PtPdAgZn (Pmmm)

PtPdAgZn was built from PtPdAgIn (Pmmm) by replacing In by Zn.

The geometry is from r2SCAN (our DFT code, 500 eV cutoff) under symmetry constraints. Values from PBEsol (our DFT code) follow a separate relaxation.

Computing times, on virtual CPUs of a shared AMD EPYC server
Method | k-points | One run
r2SCAN (our DFT code) | 10×10×9 | 53 s on 1 CPU
PBEsol (our DFT code) | 10×10×9 | 31 s on 1 CPU
SCAN (VASP) | 10×10×9 | not given
HSE06 (our DFT code) | 8×8×7 | 36 s on 4 CPUs
HSEsol (our DFT code) | 8×8×7 | 68 s on 2 CPUs
One run is the wall time to compute the 4-atom cell from scratch, at fixed geometry with those k-points, plus any analysis of its bands, orbitals and charges, which differs between methods.

The plasma energy is the unscreened one, from the bands' slopes on the Fermi surface, which was sampled on a fine grid of its own, and not on the k-mesh. It is not the plasmon's energy, which is shifted by transitions between bands. Among metals that have been measured, Drude fits to optical data mostly come within 10% of such values for simple and noble metals. They are up to about 40% lower for transition metals and their compounds, and lower still for strongly correlated ones. The mean over directions is a root mean square. Spin-orbit coupling can matter with Pt: in tests on metals with 5d elements, it lowered the plasma energy by 5% typically and 17% at most. The resistivity is only the part that phonons cause in a perfect, ordered crystal, by the Boltzmann equation with harmonic phonons and no thermal expansion. In tests, half of 74 compounds measured 1.1 to 2 times r2SCAN's value, or 1.2 to 2.1 times PBEsol's, in part from their defects. A quarter measured more, carbides often several times as much, and a few about a third less than was computed. Spin-orbit coupling is left out, and can matter with Pt: in tests with Ta, W, Re, Ir and Pt, leaving it out put the resistivity 4 to 36% low. The mean over directions is the inverse of the mean conductivity, and is near a polycrystal's value.

The crystal is orthorhombic, Pmmm (No. 47), with a = 3.741 Å, b = 3.967 Å, c = 4.081 Å. Its sites are Pd 1a (0, 0, 0); Ag 1f (1/2, 1/2, 0); Zn 1d (1/2, 0, 1/2); Pt 1g (0, 1/2, 1/2).

At 0 K, PBEsol finds no imaginary vibration in a supercell of 144 atoms.

Method | Formation energy (eV/atom) | Volume per atom (Å³) | Resistivity from phonons at 300 K (mean over directions), in μΩ cm | Drude plasma energy (mean over directions), in eV
r2SCAN | −0.286 | 15.14 | n/a | 6.70
PBEsol | −0.258 | 14.81 | 5.80 | 6.46

It has no band gap in r2SCAN. It has none in HSE06 or HSEsol either.